Relaxed structures: Ga2Al3P3Sb2

In Ga2Al3P3Sb2, one Ga atom in 6 (site 1 of 2) was replaced by Mg or Zn. All runs used one cell of 30 atoms, in which the atoms and the lattice relaxed.

Mg substituting for Ga (site 1 of 2) in Ga2Al3P3Sb2 (Cm), 1 in 6, relaxed in r2SCAN (VASP):
30
Lattice="6.7811 -6.0125 0.0246 -6.7811 -6.0125 -0.0246 4.9001 0 -8.738" pbc="T T T"
P 7.335 -7.992 -8.267
P 7.335 -4.033 -8.267
P 0.498 -6.012 -8.229
Ga 0.983 -8.056 -7.001
Ga 7.82 -6.012 -6.965
Ga 0.983 -3.969 -7.001
Sb 3.616 -8.014 -6.694
Sb 10.448 -6.012 -6.657
Sb 3.616 -4.011 -6.694
Al 4.448 -9.985 -5.184
Al 4.459 -6.012 -5.176
Al 4.448 -2.04 -5.184
P -0.04 -8.123 -4.88
P -0.04 -3.902 -4.88
P 6.775 -6.012 -4.811
Ga 0.462 -10.038 -3.583
Mg 0.378 -6.012 -3.581
Ga 0.462 -1.987 -3.583
Sb 3.05 -10.032 -2.95
Sb 3.075 -6.012 -2.968
Sb 3.05 -1.993 -2.95
P -0.531 -10.005 -1.384
Al 3.86 -7.993 -1.446
Al -2.972 -6.012 -1.387
Al 3.86 -4.032 -1.446
P -0.531 -2.02 -1.384
P -0.622 -6.012 -1.28
Al 0.131 -7.996 -0.211
Al 6.904 -6.012 -0.213
Al 0.131 -4.029 -0.211

Mg substituting for Ga (site 1 of 2) in Ga2Al3P3Sb2 (Cm), 1 in 6, relaxed in PBEsol (VASP):
30
Lattice="6.7687 -5.9909 0.0254 -6.7687 -5.9909 -0.0254 4.89 0 -8.7216" pbc="T T T"
P 7.326 -7.96 -8.244
P 0.491 -5.991 -8.198
P 7.326 -4.022 -8.244
Ga 0.976 -8.029 -6.99
Ga 0.976 -3.953 -6.99
Ga 7.803 -5.991 -6.945
Sb 3.602 -7.984 -6.693
Sb 3.602 -3.998 -6.693
Sb 10.426 -5.991 -6.65
Al 4.437 -9.945 -5.17
Al 4.447 -5.991 -5.164
Al 4.437 -2.037 -5.17
P -0.033 -8.1 -4.873
P -0.033 -3.881 -4.873
P 6.767 -5.991 -4.8
Ga 0.462 -10.006 -3.58
Mg 0.355 -5.991 -3.583
Ga 0.462 -1.976 -3.58
Sb 3.051 -5.991 -2.96
Sb 3.039 -9.997 -2.936
Sb 3.039 -1.984 -2.936
P -0.522 -9.967 -1.393
Al 3.86 -7.961 -1.437
Al -2.968 -5.991 -1.367
Al 3.86 -4.021 -1.437
P -0.522 -2.015 -1.393
P -0.619 -5.991 -1.282
Al 0.14 -7.968 -0.215
Al 6.891 -5.991 -0.219
Al 0.14 -4.013 -0.215

Zn substituting for Ga (site 1 of 2) in Ga2Al3P3Sb2 (Cm), 1 in 6, relaxed in r2SCAN (VASP):
30
Lattice="6.7625 -5.9763 0.0238 -6.7625 -5.9763 -0.0238 4.8876 0 -8.6966" pbc="T T T"
P 7.303 -7.959 -8.208
P 0.523 -5.976 -8.199
P 7.303 -3.993 -8.208
Ga 0.989 -7.986 -6.934
Ga 7.779 -5.976 -6.927
Ga 0.989 -3.966 -6.934
Sb 3.624 -7.965 -6.67
Sb 3.624 -3.987 -6.67
Sb 10.408 -5.976 -6.638
Al 4.454 -9.943 -5.159
Al 4.454 -2.009 -5.159
Al 4.429 -5.976 -5.137
P -0.019 -7.974 -4.797
P 6.743 -5.976 -4.778
P -0.019 -3.978 -4.797
Ga 0.458 -9.95 -3.566
Zn 0.408 -5.976 -3.558
Ga 0.458 -2.003 -3.566
Sb 2.983 -5.976 -2.963
Sb 3.038 -9.964 -2.946
Sb 3.038 -1.989 -2.946
P -0.545 -9.952 -1.385
Al 3.828 -7.938 -1.433
Al -2.937 -5.976 -1.405
P -0.573 -5.976 -1.384
Al 3.828 -4.015 -1.433
P -0.545 -2.001 -1.385
Al 0.129 -7.94 -0.24
Al 0.129 -4.012 -0.24
Al 0.135 0 -0.24

Zn substituting for Ga (site 1 of 2) in Ga2Al3P3Sb2 (Cm), 1 in 6, relaxed in PBEsol (VASP):
30
Lattice="6.7502 -5.9519 0.0247 -6.7502 -5.9519 -0.0247 4.8775 0 -8.6777" pbc="T T T"
P 7.291 -7.927 -8.18
P 0.521 -5.952 -8.168
P 7.291 -3.977 -8.18
Ga 0.983 -7.954 -6.916
Ga 7.76 -5.952 -6.907
Ga 0.983 -3.95 -6.916
Sb 3.612 -7.93 -6.669
Sb 3.612 -3.973 -6.669
Sb 10.383 -5.952 -6.632
Al 4.445 -9.9 -5.145
Al 4.417 -5.952 -5.118
Al 4.445 -2.004 -5.145
P -0.011 -7.936 -4.783
P 6.735 -5.952 -4.764
P -0.011 -3.967 -4.783
Ga 0.454 -9.908 -3.562
Zn 0.393 -5.952 -3.56
Ga 0.454 -1.995 -3.562
Sb 2.953 -5.952 -2.953
Sb 3.025 -9.924 -2.932
Sb 3.025 -1.98 -2.932
P -0.539 -9.91 -1.392
Al 3.825 -7.901 -1.422
Al -2.928 -5.952 -1.389
P -0.564 -5.952 -1.401
Al 3.825 -4.003 -1.422
P -0.539 -1.994 -1.392
Al -6.609 -5.952 -0.271
Al 0.137 -7.906 -0.247
Al 0.137 -3.998 -0.247
